Cubic TiMo2Cu from first principles

TiMo2Cu was built from TiMo2Al (F-43m) by replacing Al by Cu.

Our DFT code relaxed the cell in r2SCAN, with our DFT code's soft PAW datasets, plane waves to 500 eV, Gaussian smearing of 0.1 eV. A copy was also relaxed with PBEsol (our DFT code).

Computing times, on virtual CPUs of a shared Intel Xeon server
Method | k-points | One run
r2SCAN (our DFT code) | 10×10×10 | 57 s on 1 CPU
PBEsol (our DFT code) | 10×10×10 | 35 s on 1 CPU
TPSS (Quantum ESPRESSO) | 10×10×10 | not given
MS1 (VASP) | 10×10×10 | not given
HSE06 (our DFT code) | 8×8×8 | 78 s on 4 CPUs
One run is the wall time to compute the 4-atom cell from scratch, at fixed geometry with those k-points, plus any analysis of its bands, orbitals and charges, which differs between methods.

The plasma energy is the unscreened one, from the bands' slopes on the Fermi surface, which was sampled on a fine grid of its own, and not on the k-mesh. It is not the plasmon's energy, which is shifted by transitions between bands. Among metals that have been measured, Drude fits to optical data mostly come within 10% of such values for simple and noble metals. They are up to about 40% lower for transition metals and their compounds, and lower still for strongly correlated ones. The product ρλ of resistivity and mean free path follows from the Fermi surface alone, which was sampled on a fine grid of its own, and not on the k-mesh. It assumes one mean free path λ for all electrons, and gives neither ρ nor λ by itself. The smaller it is, the less resistivity a thin film's or wire's surfaces add. As a guide to real films it is rough: among metals that have been measured, fits to resistivity against thickness match it for some, and are larger for most, at times tenfold.

Method | Formation energy (eV/atom) | Volume per atom (Å³) | Drude plasma energy (mean over directions), in eV | Resistivity times mean free path, ρλ (mean over directions), in 10⁻¹⁶ Ω m²
r2SCAN | 0.065 | 14.82 | 4.65 | 7.5
PBEsol | 0.060 | 14.52 | 4.71 | 7.1

It has no band gap in r2SCAN, and the states at the Fermi level are mainly Mo d and Ti d. It has none in HSE06 either.

At 0 K, r2SCAN finds no imaginary vibration in a supercell of 256 atoms. In r2SCAN it is unstable against its elements.

The crystal is cubic (F-43m). Its primitive cell in POSCAR format:
TiMo2Cu
1.0
0 3.0946 3.0946
3.0946 0 3.0946
3.0946 3.0946 0
Cu Ti Mo
1 1 2
Direct
0.25 0.25 0.25
0 0 0
0.5 0.5 0.5
0.75 0.75 0.75